Relaxed structures: YNbSn

One point defect at a time was put into YNbSn: Nb-on-Y antisite; Sn vacancy; Y interstitial. The perfect cell has 24 atoms. Its lattice was held, and the atoms relaxed.

YNbSn (P4/nmm), relaxed in r2SCAN+D3(BJ)-ATM:
{"group": "P4/nmm", "origin": 2, "cell": {"a": 4.204, "c": 8.064}, "sites": [["Nb", "2a", 0.25, 0.75, 0], ["Sn", "2c", 0.25, 0.25, 0.7466], ["Y", "2c", 0.25, 0.25, 0.3456]]}

A neutral Nb-on-Y antisite in YNbSn (P4/nmm), 24-atom cell, relaxed in r2SCAN:
{"group": "I4mm", "cell": {"a": 8.441, "c": 16.179}, "sites": [["Nb", "2a", 0, 0, 0.1505], ["Nb", "8d", 0, 0.2475, 0.0026], ["Nb", "8d", 0, 0.2514, 0.5007], ["Sn", "2a", 0, 0, 0.3716], ["Sn", "2a", 0, 0, 0.8744], ["Sn", "4b", 0, 0.5, 0.3754], ["Sn", "8c", 0.2475, 0.2475, 0.1291], ["Y", "2a", 0, 0, 0.6744], ["Y", "4b", 0, 0.5, 0.1728], ["Y", "8c", 0.2472, 0.2472, 0.3258]]}

A neutral Nb-on-Y antisite in YNbSn (P4/nmm), 24-atom cell, relaxed in PBEsol:
{"group": "I4mm", "cell": {"a": 8.32, "c": 16.08}, "sites": [["Nb", "2a", 0, 0, 0.1612], ["Nb", "8d", 0, 0.2479, 0.0018], ["Nb", "8d", 0, 0.2512, 0.5008], ["Sn", "2a", 0, 0, 0.3704], ["Sn", "2a", 0, 0, 0.8733], ["Sn", "4b", 0, 0.5, 0.3751], ["Sn", "8c", 0.2452, 0.2452, 0.129], ["Y", "2a", 0, 0, 0.674], ["Y", "4b", 0, 0.5, 0.1746], ["Y", "8c", 0.2473, 0.2473, 0.3238]]}

A neutral Nb-on-Y antisite in YNbSn (P4/nmm), 24-atom cell, relaxed in r2SCAN+D3(BJ)-ATM:
{"group": "I4mm", "cell": {"a": 8.408, "c": 16.128}, "sites": [["Nb", "2a", 0, 0, 0.1542], ["Nb", "8d", 0, 0.2475, 0.0025], ["Nb", "8d", 0, 0.2512, 0.5006], ["Sn", "2a", 0, 0, 0.3707], ["Sn", "2a", 0, 0, 0.874], ["Sn", "4b", 0, 0.5, 0.3752], ["Sn", "8c", 0.247, 0.247, 0.1293], ["Y", "2a", 0, 0, 0.6744], ["Y", "4b", 0, 0.5, 0.1733], ["Y", "8c", 0.2471, 0.2471, 0.3251]]}

A neutral Sn vacancy in YNbSn (P4/nmm), 24-atom cell, relaxed in r2SCAN:
{"group": "I4mm", "cell": {"a": 8.441, "c": 16.179}, "sites": [["Nb", "8d", 0, 0.2453, 0.4993], ["Nb", "8d", 0, 0.2487, 0.9995], ["Sn", "2a", 0, 0, 0.8706], ["Sn", "4b", 0, 0.5, 0.3736], ["Sn", "8c", 0.2496, 0.2496, 0.6262], ["Y", "2a", 0, 0, 0.1693], ["Y", "2a", 0, 0, 0.6708], ["Y", "4b", 0, 0.5, 0.1731], ["Y", "8c", 0.2419, 0.2419, 0.3307]]}

A neutral Sn vacancy in YNbSn (P4/nmm), 24-atom cell, relaxed in PBEsol:
{"group": "I4mm", "cell": {"a": 8.32, "c": 16.08}, "sites": [["Nb", "8d", 0, 0.2447, 0.4989], ["Nb", "8d", 0, 0.2492, 0.9996], ["Sn", "2a", 0, 0, 0.8707], ["Sn", "4b", 0, 0.5, 0.3736], ["Sn", "8c", 0.2492, 0.2492, 0.6262], ["Y", "2a", 0, 0, 0.1705], ["Y", "2a", 0, 0, 0.6732], ["Y", "4b", 0, 0.5, 0.1747], ["Y", "8c", 0.241, 0.241, 0.3293]]}

A neutral Sn vacancy in YNbSn (P4/nmm), 24-atom cell, relaxed in r2SCAN+D3(BJ)-ATM:
{"group": "I4mm", "cell": {"a": 8.408, "c": 16.128}, "sites": [["Nb", "8d", 0, 0.2452, 0.4992], ["Nb", "8d", 0, 0.2487, 0.9994], ["Sn", "2a", 0, 0, 0.8702], ["Sn", "4b", 0, 0.5, 0.3734], ["Sn", "8c", 0.2497, 0.2497, 0.6264], ["Y", "2a", 0, 0, 0.1702], ["Y", "2a", 0, 0, 0.6712], ["Y", "4b", 0, 0.5, 0.1735], ["Y", "8c", 0.2414, 0.2414, 0.3303]]}

A neutral Y interstitial in YNbSn (P4/nmm), 24-atom cell, relaxed in r2SCAN:
{"group": "I-4m2", "cell": {"a": 8.441, "c": 16.179}, "sites": [["Nb", "2a", 0, 0, 0], ["Nb", "2b", 0, 0, 0.5], ["Nb", "4f", 0, 0.5, 0.009], ["Nb", "8g", 0.2458, 0.2458, 0.5], ["Sn", "8i", 0, 0.244, 0.3736], ["Sn", "8i", 0, 0.2706, 0.8794], ["Y", "2c", 0, 0.5, 0.25], ["Y", "8i", 0, 0.2137, 0.1627], ["Y", "8i", 0, 0.2444, 0.6794]]}

A neutral Y interstitial in YNbSn (P4/nmm), 24-atom cell, relaxed in PBEsol:
{"group": "I-4m2", "cell": {"a": 8.32, "c": 16.08}, "sites": [["Nb", "2a", 0, 0, 0], ["Nb", "2b", 0, 0, 0.5], ["Nb", "4f", 0, 0.5, 0.0096], ["Nb", "8g", 0.245, 0.245, 0.5], ["Sn", "8i", 0, 0.243, 0.3728], ["Sn", "8i", 0, 0.2722, 0.8796], ["Y", "2c", 0, 0.5, 0.25], ["Y", "8i", 0, 0.2143, 0.1622], ["Y", "8i", 0, 0.2448, 0.6814]]}

A neutral Y interstitial in YNbSn (P4/nmm), 24-atom cell, relaxed in r2SCAN+D3(BJ)-ATM:
{"group": "I-4m2", "cell": {"a": 8.408, "c": 16.128}, "sites": [["Nb", "2a", 0, 0, 0], ["Nb", "2b", 0, 0, 0.5], ["Nb", "4f", 0, 0.5, 0.009], ["Nb", "8g", 0.2459, 0.2459, 0.5], ["Sn", "8i", 0, 0.2438, 0.3734], ["Sn", "8i", 0, 0.2707, 0.8791], ["Y", "2c", 0, 0.5, 0.25], ["Y", "8i", 0, 0.2141, 0.1631], ["Y", "8i", 0, 0.2444, 0.6797]]}
